MgSc2Pt2 (P4/mbm)

The starting structure is a calculated one from the Open Quantum Materials Database.

VASP relaxed the cell in r2SCAN, with PBE PAW potentials (Mg, Sc_sv, Pt), a 450 eV cutoff, Gaussian smearing of 0.1 eV. That geometry also served for the hybrid HSE06 (VASP). A copy was also relaxed with PBEsol (VASP) and the machine-learned potential PET-OMAD-S.

Computing times, on virtual CPUs of a shared Intel Xeon server
Method | k-points | One run
r2SCAN (VASP) | 4×4×9 | not given
r2SCAN (GPAW) | 4×4×9 | 4.4 min on 8 CPUs
PBEsol (VASP) | 4×4×9 | not given
TM (VASP) | 4×4×9 | not given
HSE06 (VASP) | 4×4×10 | not given
PET-OMAD-S | n/a | under 1 s on 1 CPU
One run is the wall time to compute the 10-atom cell from scratch, at fixed geometry with those k-points, plus any analysis of its bands, orbitals and charges, which differs between methods. HSE06 (VASP) takes its exact exchange from every second k-point along each axis.

HSE06 tends to make a metal's bands too wide and its moments too large, so a GGA is often nearer to measurement. The density of states is a broadened average over interpolated bands, and can be 20% or more from the value at the Fermi level itself.

The crystal is tetragonal (P4/mbm). Its primitive cell in POSCAR format:
MgSc2Pt2
1.0
7.4665 0 0
0 7.4665 0
0 0 3.4259
Mg Sc Pt
2 4 4
Direct
0 0 0.5
0.5 0.5 0.5
0.1589 0.6589 0
0.8411 0.3411 0
0.3411 0.1589 0
0.6589 0.8411 0
0.3602 0.8602 0.5
0.6398 0.1398 0.5
0.1398 0.3602 0.5
0.8602 0.6398 0.5

At 0 K, PBEsol finds no imaginary vibration at the zone centre.

Formation energy (eV/atom): r2SCAN gives −1.093, PBEsol gives −0.989, PET-OMAD-S gives −0.995
Volume per atom (Å³): r2SCAN gives 19.10, PBEsol gives 18.67, PET-OMAD-S gives 18.61
Bulk modulus (GPa): PBEsol gives 116, PET-OMAD-S gives 109
Density of states at E_F (states/eV per atom): r2SCAN gives 0.82, HSE06 gives 0.52, PBEsol gives 0.84
Highest phonon at Γ (cm⁻¹): PBEsol gives 271, PET-OMAD-S gives 281

It has no band gap in r2SCAN, and the states at the Fermi level are mainly Sc d and Pt p. It has none in HSE06 either. With 5×5×12 k-points in place of 4×4×9, r2SCAN gives a density of states at E_F of 0.70 states/eV per atom.